PtTaBr6 (C2/m)

PtTaBr6 was built from PdTaF6 (P-1) by replacing Pd by Pt, then replacing F by Br.

Structure relaxed by r2SCAN+rVV10 in the program VASP. Also run on that structure: the hybrid HSE06 (VASP). Relaxed separately: rev-vdW-DF2 (VASP).

Computing times, on virtual CPUs of a shared Intel Xeon server
Method | k-points | One run
r2SCAN+rVV10 (VASP) | 7×7×7 | 5.1 min on 16 CPUs
rev-vdW-DF2 (VASP) | 7×7×7 | 5 min on 16 CPUs
HSE06 (VASP) | 6×6×6 | 31 min on 16 CPUs
One run is the wall time to compute the 8-atom cell from scratch, at fixed geometry with those k-points, plus any analysis of its bands, orbitals and charges, which differs between methods. HSE06 (VASP) takes its exact exchange from every second k-point along each axis.

The cell's proportions changed by 42% as it relaxed. The formation energy's elemental references include the Br2 molecule. HSE06 tends to make a metal's bands too wide and its moments too large, so a GGA is often nearer to measurement. The density of states is a broadened average over interpolated bands, and can be 20% or more from the value at the Fermi level itself.

{"space_group": "C2/m (No. 12)", "abc_angstrom": [12.746, 6.941, 5.796], "angles": [90, 114.63, 90], "sites": [["Br", "8j", 0.0963, 0.244, 0.3332], ["Br", "4i", 0.3201, 0, 0.1036], ["Pt", "2a", 0, 0, 0], ["Ta", "2d", 0, 0.5, 0.5]]}

Formation energy (eV/atom): r2SCAN+rVV10 gives −0.861, rev-vdW-DF2 gives −0.775
Volume per atom (Å³): r2SCAN+rVV10 gives 29.13, rev-vdW-DF2 gives 29.25
Density of states at E_F (states/eV per atom): r2SCAN+rVV10 gives 0.41, HSE06 gives 0.28, rev-vdW-DF2 gives 0.43

It has no band gap in r2SCAN+rVV10, and the states at the Fermi level are mainly Ta d, Pt d and Br p. It has none in HSE06 either.